Orthorhombic Mg5TiIr6 from first principles

The starting structure is a calculated one from the Alexandria database (agm006131719).

How was it computed?
r2SCAN: meta-GGA DFT (our DFT code), gave the structure
HSE06: hybrid DFT (our DFT code), at the r2SCAN geometry
PBEsol: plane-wave DFT (our DFT code), relaxed for itself
PET-OMAD-S: machine-learned potential, relaxed for itself

Computing times, on virtual CPUs of a shared AMD EPYC server
Method | k-points | One run
r2SCAN (our DFT code) | 8×8×8 | 2.3 min on 1 CPU
r2SCAN (VASP) | 8×8×8 | not given
PBEsol (our DFT code) | 8×8×8 | 1.7 min on 1 CPU
r2SCAN+D3(BJ) (our DFT code) | 8×8×8 | 74 s on 1 CPU
HSE06 (our DFT code) | 8×8×8 | 61 s on 16 CPUs
HISS (our DFT code) | 8×8×8 | 58 s on 16 CPUs
PET-OMAD-S | n/a | under 1 s on 1 CPU
One run is the wall time to compute the 12-atom cell from scratch, at fixed geometry with those k-points, plus any analysis of its bands, orbitals and charges, which differs between methods.

HSE06 tends to make a metal's bands too wide and its moments too large, so a GGA is often nearer to measurement. The density of states is a broadened average over interpolated bands, and can be 20% or more from the value at the Fermi level itself.

What does the calculation predict?
Property | r2SCAN | HSE06 | PBEsol | PET-OMAD-S
Formation energy (eV/atom) | −0.516 | n/a | −0.393 | −0.409
Volume per atom (Å³) | 14.69 | n/a | 14.56 | 14.55
Bulk modulus (GPa) | n/a | n/a | 169 | 164
Density of states within 0.4 eV of E_F (states/eV per atom) | 0.47 | 0.32 | 0.55 | n/a
Shear modulus (GPa) | n/a | n/a | 84 | 82
Debye temperature from elasticity (K) | n/a | n/a | 352 | 348
Highest phonon at Γ (cm⁻¹) | n/a | n/a | 354 | 354

It has no band gap in r2SCAN. It has none in HSE06 or HISS either.

What is known of its stability?
At 0 K, PBEsol finds no imaginary vibration at the zone centre.

Where are the atoms?
The crystal is orthorhombic (Immm). Its primitive cell in extended XYZ format, in Å:
12
Lattice="-4.3545 0 0 0 6.2015 0 2.1773 -3.1008 -6.5265" pbc="T T T"
Mg 0 0 0
Mg -2.177 3.101 -2.22
Mg 0 0 -4.306
Mg 0 3.101 -4.351
Mg -2.177 0 -2.175
Ti 0 3.101 0
Ir -2.177 4.608 0
Ir -2.177 1.594 0
Ir -2.177 -1.526 -4.396
Ir 0 4.627 -2.131
Ir -2.177 1.526 -4.396
Ir 0 1.575 -2.131